Relaxed structures: Co4NiCu

One point defect at a time was put into Co4NiCu: Ni-on-Co antisite (next to 8 Co, 2 Cu and 2 Ni); Cu vacancy; C interstitial. The perfect cell has 24 atoms. Its lattice was held, and the atoms relaxed.

Co4NiCu (R3), spin-polarized, relaxed in r2SCAN:
{"group": "R3", "cell": {"a": 4.288, "c": 12.232}, "sites": [["Co", "3a", 0, 0, 0.418], ["Co", "9b", 0.0002, 0.3334, 0.2497], ["Cu", "3a", 0, 0, 0.0831], ["Ni", "3a", 0, 0, 0.7496]]}

Co4NiCu (R3), spin-polarized, relaxed in PBEsol:
{"group": "R3", "cell": {"a": 4.261, "c": 12.053}, "sites": [["Co", "3a", 0, 0, 0.4164], ["Co", "9b", 0.0006, 0.3351, 0.25], ["Cu", "3a", 0, 0, 0.0838], ["Ni", "3a", 0, 0, 0.7498]]}

A neutral Ni-on-Co antisite (next to 8 Co, 2 Cu and 2 Ni) in Co4NiCu (R3), 24-atom cell, spin-polarized, relaxed in r2SCAN:
24
Lattice="0 4.9511 4.0774 -4.2877 -2.4755 4.0774 4.2877 -2.4755 4.0774" pbc="T T T"
Cu 0.005 0.002 1.02
Co -0.718 -1.238 3.055
Co 1.436 0 3.057
Co -0.714 1.239 3.057
Cu -0.004 -2.479 5.094
Ni -2.143 -1.242 5.091
Ni 2.138 -1.232 5.097
Co -0.013 -0.001 5.088
Cu -2.144 1.246 5.088
Cu 2.139 1.232 5.106
Ni 0.003 2.477 5.092
Co -0.716 -3.714 7.134
Co 1.434 -2.481 7.124
Co -0.713 -1.233 7.132
Co -2.857 -0.002 7.13
Ni 1.425 -0.008 7.143
Co -0.711 1.235 7.128
Co 3.57 1.24 7.135
Co -2.859 2.463 7.129
Co 1.436 2.481 7.141
Co 0.003 -2.472 9.19
Ni 0.002 -0.001 9.167
Co -2.143 1.231 9.187
Co 2.144 1.256 9.203

A neutral Ni-on-Co antisite (next to 8 Co, 2 Cu and 2 Ni) in Co4NiCu (R3), 24-atom cell, spin-polarized, relaxed in PBEsol:
24
Lattice="0 4.9207 4.0176 -4.2615 -2.4604 4.0176 4.2615 -2.4604 4.0176" pbc="T T T"
Cu 0.001 0 1.011
Co -0.716 -1.236 3.012
Co 1.429 -0.001 3.014
Co -0.707 1.233 3.015
Cu -0.002 -2.463 5.027
Ni -2.133 -1.23 5.019
Ni 2.129 -1.226 5.021
Co -0.005 -0.003 5.007
Cu -2.131 1.233 5.025
Cu 2.129 1.23 5.03
Ni 0.002 2.457 5.021
Co -0.716 -3.694 7.033
Co 1.43 -2.468 7.022
Co -0.714 -1.223 7.026
Co -2.845 -0.005 7.03
Ni 1.414 -0.007 7.033
Co -0.709 1.228 7.031
Co 3.559 1.231 7.033
Co -2.844 2.463 7.029
Co 1.423 2.473 7.037
Co 0 -2.457 9.036
Ni 0.001 0.002 9.04
Co -2.131 1.228 9.036
Co 2.134 1.236 9.045

A neutral Cu vacancy in Co4NiCu (R3), 24-atom cell, spin-polarized, relaxed in r2SCAN:
{"group": "R3", "cell": {"a": 8.575, "c": 12.232}, "sites": [["Co", "3a", 0, 0, 0.5825], ["Co", "9b", 0, 0.3327, 0.0839], ["Co", "9b", 0.008, 0.5032, 0.5809], ["Co", "9b", 0.165, 0.1636, 0.7538], ["Co", "9b", 0.1652, 0.1643, 0.0802], ["Co", "9b", 0.167, 0.6675, 0.0836], ["Cu", "9b", 0.0012, 0.5019, 0.9171], ["Ni", "3a", 0, 0, 0.2496], ["Ni", "9b", 0.1669, 0.3349, 0.5844]]}

A neutral Cu vacancy in Co4NiCu (R3), 24-atom cell, spin-polarized, relaxed in PBEsol:
{"group": "R3", "cell": {"a": 8.523, "c": 12.053}, "sites": [["Co", "3a", 0, 0, 0.5833], ["Co", "9b", 0.0004, 0.8358, 0.7527], ["Co", "9b", 0.0005, 0.3345, 0.4166], ["Co", "9b", 0.0007, 0.8335, 0.4168], ["Co", "9b", 0.007, 0.5033, 0.583], ["Co", "9b", 0.1643, 0.1631, 0.0809], ["Cu", "9b", 0.0004, 0.5007, 0.9162], ["Ni", "3a", 0, 0, 0.25], ["Ni", "9b", 0.1684, 0.3371, 0.584]]}

A neutral C interstitial in Co4NiCu (R3), 24-atom cell, spin-polarized, relaxed in r2SCAN:
25
Lattice="0 4.9511 4.0774 -4.2877 -2.4755 4.0774 4.2877 -2.4755 4.0774" pbc="T T T"
Cu -0.004 -0.001 1.015
Co -0.675 -1.328 2.978
Co -0.672 1.312 2.993
Co 1.451 -0.019 3.072
C -1.407 -0.032 4.047
Cu -0.014 -2.481 5.089
Ni -2.186 -1.281 5.141
Ni 2.151 -1.238 5.089
Cu 2.15 1.241 5.11
Ni 0.022 2.474 5.072
Co 0.053 -0.002 5.168
Cu -2.187 1.312 5.158
Co -0.732 -3.713 7.136
Co 1.373 -2.484 7.092
Co 1.432 0.03 7.148
Co 3.599 1.246 7.135
Co -2.881 2.466 7.141
Co 1.443 2.463 7.136
Co -0.716 -1.24 7.152
Co -2.845 0.008 7.16
Co -0.71 1.228 7.151
Co -0.037 -2.452 9.158
Ni -0.016 0.018 9.176
Co -2.152 1.224 9.194
Co 2.133 1.254 9.152

A neutral C interstitial in Co4NiCu (R3), 24-atom cell, spin-polarized, relaxed in PBEsol:
25
Lattice="0 4.9207 4.0176 -4.2615 -2.4604 4.0176 4.2615 -2.4604 4.0176" pbc="T T T"
Cu -0.007 -0.002 1.006
Co -0.678 -1.328 2.942
Co 1.447 -0.017 3.032
Co -0.666 1.313 2.966
C -1.388 -0.03 3.959
Cu -0.014 -2.471 5.017
Ni 2.134 -1.232 5.014
Cu 2.133 1.233 5.037
Ni 0.016 2.46 4.998
Ni -2.172 -1.27 5.074
Co 0.052 -0.01 5.077
Cu -2.167 1.298 5.092
Co -0.721 -3.69 7.038
Co 1.37 -2.46 6.984
Co 1.416 0.023 7.045
Co -0.694 1.217 7.047
Co 3.569 1.239 7.026
Co -2.868 2.455 7.043
Co 1.43 2.46 7.032
Co -0.716 -1.229 7.052
Co -2.838 0.002 7.056
Co -0.025 -2.438 9.022
Ni -0.015 0.015 9.044
Co -2.138 1.222 9.039
Co 2.125 1.242 9.009
